Relaxed structures: Cd2HgC3N6

In Cd2HgC3N6, every Cd atom was replaced by Mg, Ca or Sn. Each began in the structure of Cd2HgC3N6, and the atoms and the lattice relaxed within its symmetry.

Cd2HgC3N6 (C2/m), relaxed in r2SCAN (VASP):
{"group": "C2/m", "cell": {"a": 6.223, "b": 10.775, "c": 5.292, "beta": 113.04}, "sites": [["C", "2d", 0, 0.5, 0.5], ["C", "4h", 0, 0.1701, 0.5], ["Cd", "4g", 0, 0.3333, 0], ["Hg", "2a", 0, 0, 0], ["N", "4i", 0.0744, 0.5, 0.7525], ["N", "8j", 0.0894, 0.171, 0.7527]]}

Mg2HgC3N6 (C2/m), relaxed in PBEsol (VASP):
{"group": "C2/m", "cell": {"a": 5.836, "b": 10.129, "c": 5.135, "beta": 111.25}, "sites": [["C", "2d", 0, 0.5, 0.5], ["C", "4h", 0, 0.1789, 0.5], ["Hg", "2a", 0, 0, 0], ["Mg", "4g", 0, 0.3337, 0], ["N", "4i", 0.0614, 0.5, 0.7565], ["N", "8j", 0.105, 0.181, 0.7561]]}

Mg2HgC3N6 (C2/m), relaxed in HSE06 (VASP):
{"group": "C2/m", "cell": {"a": 5.879, "b": 10.203, "c": 5.133, "beta": 111.79}, "sites": [["C", "2d", 0, 0.5, 0.5], ["C", "4h", 0, 0.1791, 0.5], ["Hg", "2a", 0, 0, 0], ["Mg", "4g", 0, 0.3337, 0], ["N", "4i", 0.0596, 0.5, 0.7552], ["N", "8j", 0.103, 0.181, 0.7555]]}

Ca2HgC3N6 (C2/m), unstable to distortion according to a learned potential, relaxed in PBEsol (VASP):
{"group": "C2/m", "cell": {"a": 6.31, "b": 10.87, "c": 5.367, "beta": 112.6}, "sites": [["C", "2d", 0, 0.5, 0.5], ["C", "4h", 0, 0.1652, 0.5], ["Ca", "4g", 0, 0.333, 0], ["Hg", "2a", 0, 0, 0], ["N", "4i", 0.0811, 0.5, 0.7493], ["N", "8j", 0.0881, 0.1674, 0.749]]}

Ca2HgC3N6 (C2/m), unstable to distortion according to a learned potential, relaxed in HSE06 (VASP):
{"group": "C2/m", "cell": {"a": 6.389, "b": 11.017, "c": 5.365, "beta": 113.0}, "sites": [["C", "2d", 0, 0.5, 0.5], ["C", "4h", 0, 0.1646, 0.5], ["Ca", "4g", 0, 0.3331, 0], ["Hg", "2a", 0, 0, 0], ["N", "4i", 0.0807, 0.5, 0.7482], ["N", "8j", 0.0864, 0.1665, 0.748]]}

Sn2HgC3N6 (C2/m), unstable to distortion according to a learned potential, relaxed in PBEsol (VASP):
{"group": "C2/m", "cell": {"a": 6.418, "b": 12.253, "c": 5.603, "beta": 118.05}, "sites": [["C", "2d", 0, 0.5, 0.5], ["C", "4h", 0, 0.2059, 0.5], ["Hg", "2a", 0, 0, 0], ["N", "4i", 0.1484, 0.5, 0.7397], ["N", "8j", 0.0698, 0.2034, 0.7464], ["Sn", "4g", 0, 0.3303, 0]]}

Ca2HgC3N6 (C2/m), held on the lattice of Cd2HgC3N6, relaxed in r2SCAN (VASP):
{"group": "C2/m", "cell": {"a": 6.224, "b": 10.774, "c": 5.291, "beta": 113.04}, "sites": [["C", "2d", 0, 0.5, 0.5], ["C", "4h", 0, 0.1657, 0.5], ["Ca", "4g", 0, 0.3331, 0], ["Hg", "2a", 0, 0, 0], ["N", "4i", 0.0808, 0.5, 0.7516], ["N", "8j", 0.0869, 0.1677, 0.7514]]}

Ca2HgC3N6 (C2/m), held on the lattice of Cd2HgC3N6, relaxed in PBEsol (VASP):
{"group": "C2/m", "cell": {"a": 6.184, "b": 10.713, "c": 5.268, "beta": 113.01}, "sites": [["C", "2d", 0, 0.5, 0.5], ["C", "4h", 0, 0.1658, 0.5], ["Ca", "4g", 0, 0.3331, 0], ["Hg", "2a", 0, 0, 0], ["N", "4i", 0.0827, 0.5, 0.7537], ["N", "8j", 0.0872, 0.1677, 0.7535]]}

Ca2HgC3N6 (C2/m), held on the lattice of Cd2HgC3N6, relaxed in HSE06 (VASP):
{"group": "C2/m", "cell": {"a": 6.256, "b": 10.833, "c": 5.275, "beta": 113.27}, "sites": [["C", "2d", 0, 0.5, 0.5], ["C", "4h", 0, 0.1652, 0.5], ["Ca", "4g", 0, 0.3331, 0], ["Hg", "2a", 0, 0, 0], ["N", "4i", 0.0818, 0.5, 0.7519], ["N", "8j", 0.0861, 0.167, 0.7518]]}
